Relaxed structures: La2Pd6P

The outermost plane of Pd on both faces of a (0001) film of La2Pd6P was replaced by Ni, Cu or Pt. The film has 18 atoms in its cell. They relaxed, at the in-plane lattice that an earlier step gave it.

A (0001) film of La2Pd6P, about 11 Å thick (on the ordered crystal's own axes), relaxed in PBEsol:
18
Lattice="5.7403 0 0 -2.8702 4.9712 0 0 0 22.0913" pbc="T T F"
Pd -1.379 2.518 6.652
Pd 1.379 2.518 6.652
Pd 0 4.906 6.652
La 0 0 7.151
P 2.87 1.657 8.272
La 0 3.314 9.36
Pd 1.399 0.808 9.92
Pd 4.341 0.808 9.92
Pd 2.87 3.356 9.92
Pd 0 1.616 12.171
Pd -1.471 4.163 12.171
Pd 1.471 4.163 12.171
La 2.87 1.657 12.731
P 0 3.314 13.819
La 0 0 14.94
Pd 2.87 0.065 15.439
Pd 1.492 2.453 15.439
Pd 4.249 2.453 15.439

A (0001) film of La2Pd6P, about 11 Å thick (on the ordered crystal's own axes), relaxed in r2SCAN:
18
Lattice="5.7403 0 0 -2.8702 4.9712 0 0 0 22.0913" pbc="T T F"
Pd -1.385 2.515 6.528
Pd 1.385 2.515 6.528
Pd 0 4.913 6.528
La 0 0 7.085
P 2.87 1.657 8.218
La 0 3.314 9.289
Pd 1.401 0.809 9.908
Pd 4.339 0.809 9.908
Pd 2.87 3.353 9.908
Pd 0 1.618 12.184
Pd -1.469 4.162 12.184
Pd 1.469 4.162 12.184
La 2.87 1.657 12.803
P 0 3.314 13.873
La 0 0 15.006
Pd 2.87 0.058 15.564
Pd 1.485 2.457 15.564
Pd 4.255 2.457 15.564

A (0001) film of La2Pd6P, about 11 Å thick (on the ordered crystal's own axes), with Ni for the outermost Pd, relaxed in PBEsol:
18
Lattice="5.7403 0 0 -2.8702 4.9712 0 0 0 21.7875" pbc="T T F"
La 0 0 6.943
Ni -1.198 2.623 7.076
Ni 1.198 2.623 7.076
Ni 0 4.697 7.076
P 2.87 1.657 7.996
La 0 3.314 9.515
Pd 1.397 0.806 9.703
Pd 4.344 0.806 9.703
Pd 2.87 3.359 9.703
Pd 0 1.613 12.085
Pd -1.474 4.165 12.085
Pd 1.474 4.165 12.085
La 2.87 1.657 12.272
P 0 3.314 13.792
Ni 2.87 0.274 14.712
Ni 1.672 2.349 14.712
Ni 4.068 2.349 14.712
La 0 0 14.845

A (0001) film of La2Pd6P, about 11 Å thick (on the ordered crystal's own axes), with Ni for the outermost Pd, relaxed in r2SCAN:
18
Lattice="5.7403 0 0 -2.8702 4.9712 0 0 0 21.7875" pbc="T T F"
La 0 0 6.817
Ni -1.206 2.618 6.96
Ni 1.206 2.618 6.96
Ni 0 4.706 6.96
P 2.87 1.657 7.94
La 0 3.314 9.434
Pd 1.402 0.81 9.698
Pd 4.338 0.81 9.698
Pd 2.87 3.352 9.698
Pd 0 1.619 12.089
Pd -1.468 4.162 12.089
Pd 1.468 4.162 12.089
La 2.87 1.657 12.353
P 0 3.314 13.847
Ni 2.87 0.265 14.828
Ni 1.665 2.353 14.828
Ni 4.076 2.353 14.828
La 0 0 14.97

A (0001) film of La2Pd6P, about 11 Å thick (on the ordered crystal's own axes), with Cu for the outermost Pd, relaxed in PBEsol:
18
Lattice="5.7403 0 0 -2.8702 4.9712 0 0 0 21.7875" pbc="T T F"
Cu -1.22 2.61 6.495
Cu 1.22 2.61 6.495
Cu 0 4.722 6.495
La 0 0 7.237
P 2.87 1.657 7.803
La 0 3.314 9.265
Pd 1.437 0.829 9.754
Pd 4.304 0.829 9.754
Pd 2.87 3.312 9.754
Pd 0 1.659 12.033
Pd -1.433 4.142 12.033
Pd 1.433 4.142 12.033
La 2.87 1.657 12.523
P 0 3.314 13.984
La 0 0 14.551
Cu 2.87 0.249 15.293
Cu 1.651 2.361 15.293
Cu 4.09 2.361 15.293

A (0001) film of La2Pd6P, about 11 Å thick (on the ordered crystal's own axes), with Cu for the outermost Pd, relaxed in r2SCAN:
18
Lattice="5.7403 0 0 -2.8702 4.9712 0 0 0 21.7875" pbc="T T F"
Cu -1.215 2.613 6.335
Cu 1.215 2.613 6.335
Cu 0 4.717 6.335
La 0 0 7.192
P 2.87 1.657 7.644
La 0 3.314 9.215
Pd 1.439 0.831 9.737
Pd 4.301 0.831 9.737
Pd 2.87 3.309 9.737
Pd 0 1.662 12.051
Pd -1.431 4.14 12.051
Pd 1.431 4.14 12.051
La 2.87 1.657 12.572
P 0 3.314 14.143
La 0 0 14.596
Cu 2.87 0.254 15.452
Cu 1.655 2.359 15.452
Cu 4.085 2.359 15.452

A (0001) film of La2Pd6P, about 11 Å thick (on the ordered crystal's own axes), with Pt for the outermost Pd, relaxed in PBEsol:
18
Lattice="5.7403 0 0 -2.8702 4.9712 0 0 0 21.7875" pbc="T T F"
Pt -1.372 2.522 6.494
Pt 1.372 2.522 6.494
Pt 0 4.898 6.494
La 0 0 6.932
P 2.87 1.657 8.095
La 0 3.314 9.151
Pd 1.412 0.815 9.775
Pd 4.328 0.815 9.775
Pd 2.87 3.341 9.775
Pd 0 1.631 12.012
Pd -1.458 4.156 12.012
Pd 1.458 4.156 12.012
La 2.87 1.657 12.636
P 0 3.314 13.693
La 0 0 14.855
Pt 2.87 0.073 15.293
Pt 1.498 2.449 15.293
Pt 4.242 2.449 15.293

A (0001) film of La2Pd6P, about 11 Å thick (on the ordered crystal's own axes), with Pt for the outermost Pd, relaxed in r2SCAN:
18
Lattice="5.7403 0 0 -2.8702 4.9712 0 0 0 21.7875" pbc="T T F"
Pt -1.375 2.52 6.395
Pt 1.375 2.52 6.395
Pt 0 4.902 6.395
La 0 0 6.861
P 2.87 1.657 8.03
La 0 3.314 9.09
Pd 1.415 0.817 9.761
Pd 4.325 0.817 9.761
Pd 2.87 3.337 9.761
Pd 0 1.634 12.026
Pd -1.455 4.154 12.026
Pd 1.455 4.154 12.026
La 2.87 1.657 12.697
P 0 3.314 13.757
La 0 0 14.927
Pt 2.87 0.069 15.392
Pt 1.495 2.451 15.392
Pt 4.245 2.451 15.392
